Crystal record: Y3Mn6Pb5 (Immm)

The starting structure is that of Tm3Co6Sn5 (Immm), with Co replaced by Mn, Tm replaced by Y, and Sn replaced by Pb.

Method
VASP relaxed the atoms and the lattice in PBE, with PBE PAW potentials (Mn_pv, Y_sv, Pb_d), a 520 eV cutoff, Gaussian smearing of 0.1 eV and 6×6×6 k-points along the computed cell's own vectors. The spins are collinear and spin–orbit coupling is left out, so no moment has an orbital part. An atom's moment is the part within a sphere round it, so the atoms' moments needn't add up to the cell's. In a test, such moments on V to Ni lay typically 0.2 to 0.4 μB from measured ordered moments. In a test, a search of spin orders like the one below ended with antiparallel spins for three in four known antiferromagnets, and with parallel ones for seven in eight ferromagnets.

Computing times, on virtual CPUs of a shared Intel Xeon server
Method | k-points | Work | Runs | Total CPU time
PBE (VASP) | 6×6×6 | 1 cell of 14 atoms, relaxed | 7 | 17 h
A total includes any relaxation, mostly from another method's geometry, and further runs for band edges, spin states, other properties or references, whose cells and meshes can differ.

The PBE formation energy is against the pure elements, each relaxed by the same method, and has no fitted corrections. In a test on known compounds, such values lay typically 0.05 eV per atom from measured enthalpies, and over 0.18 in one case of ten.

Structure
The crystal is orthorhombic, Immm (No. 71), with a = 4.438 Å, b = 10.470 Å, c = 12.887 Å. These and the sites are of the conventional cell, and the computed one has 14 atoms.

Element | Site | Position | Spin moment in PBE (μB)
Mn | 4h | 0, 0.1951, 1/2 | 2.45
Mn | 8l | 0, 0.2722, 0.1021 | 2.84
Y | 2a | 0, 0, 0 | −0.19
Y | 4i | 0, 0, 0.3143 | −0.20
Pb | 8l | 0, 0.3469, 0.3237 | −0.06
Pb | 2d | 0, 1/2, 0 | −0.08

Results
Net spin moment of the 14-atom cell: PBE gives 15.56 μB
Formation energy: PBE gives 0.050 eV/atom
Volume: PBE gives 21.38 Å³ per atom

In PBE the state given has parallel spins, and no gap or one of under 0.1 eV. Its spins started with sizes of 4 μB on Mn. The crystal was first relaxed from a start with parallel spins, and two other patterns of signs were then tried at that geometry. The first state is the one given. The nearest other had antiparallel spins that cancel, and lay 13 meV per atom of Mn above it. An order that wasn't tried may lie lower. The relaxation kept the symmetry of the atoms and their starting spins. Any distortions of under 0.02 Å were then averaged out.

As the formation energy is positive, the crystal is unstable against its elements in this method.